Relaxed structures: SrCa

One point defect at a time was put into SrCa: Ca vacancy; Sr vacancy. The perfect cell has 32 atoms. Its lattice was held, and the atoms relaxed.

SrCa (P4/mmm), relaxed in r2SCAN (VASP):
{"group": "P4/mmm", "cell": {"a": 4.115, "c": 5.873}, "sites": [["Ca", "1d", 0.5, 0.5, 0.5], ["Sr", "1a", 0, 0, 0]]}

A neutral Ca vacancy in SrCa (P4/mmm), 32-atom cell, relaxed in r2SCAN (VASP):
{"group": "I4/mmm", "cell": {"a": 11.638, "c": 23.493}, "sites": [["Ca", "2a", 0, 0, 0], ["Ca", "4c", 0, 0.5, 0], ["Ca", "4d", 0, 0.5, 0.25], ["Ca", "4e", 0, 0, 0.2501], ["Ca", "8f", 0.25, 0.25, 0.25], ["Ca", "8h", 0.2438, 0.2438, 0], ["Sr", "16n", 0, 0.2493, 0.3763], ["Sr", "16n", 0, 0.2512, 0.1252]]}

A neutral Ca vacancy in SrCa (P4/mmm), 32-atom cell, relaxed in PBEsol (GPAW):
{"group": "I4/mmm", "cell": {"a": 11.431, "c": 22.56}, "sites": [["Ca", "2a", 0, 0, 0], ["Ca", "4c", 0, 0.5, 0], ["Ca", "4d", 0, 0.5, 0.25], ["Ca", "4e", 0, 0, 0.2502], ["Ca", "8f", 0.25, 0.25, 0.25], ["Ca", "8h", 0.2431, 0.2431, 0], ["Sr", "16n", 0, 0.2484, 0.3774], ["Sr", "16n", 0, 0.2512, 0.1256]]}

A neutral Sr vacancy in SrCa (P4/mmm), 32-atom cell, relaxed in r2SCAN (VASP):
{"group": "I4/mmm", "cell": {"a": 11.638, "c": 23.493}, "sites": [["Ca", "16n", 0, 0.2476, 0.1278], ["Ca", "16n", 0, 0.2531, 0.3777], ["Sr", "2b", 0, 0, 0.5], ["Sr", "4c", 0, 0.5, 0], ["Sr", "4d", 0, 0.5, 0.25], ["Sr", "4e", 0, 0, 0.2557], ["Sr", "8f", 0.25, 0.25, 0.25], ["Sr", "8h", 0.238, 0.238, 0]]}

A neutral Sr vacancy in SrCa (P4/mmm), 32-atom cell, relaxed in PBEsol (GPAW):
{"group": "I4/mmm", "cell": {"a": 11.431, "c": 22.56}, "sites": [["Ca", "16n", 0, 0.2468, 0.1265], ["Ca", "16n", 0, 0.2529, 0.3771], ["Sr", "2b", 0, 0, 0.5], ["Sr", "4c", 0, 0.5, 0], ["Sr", "4d", 0, 0.5, 0.25], ["Sr", "4e", 0, 0, 0.255], ["Sr", "8f", 0.25, 0.25, 0.25], ["Sr", "8h", 0.2414, 0.2414, 0]]}
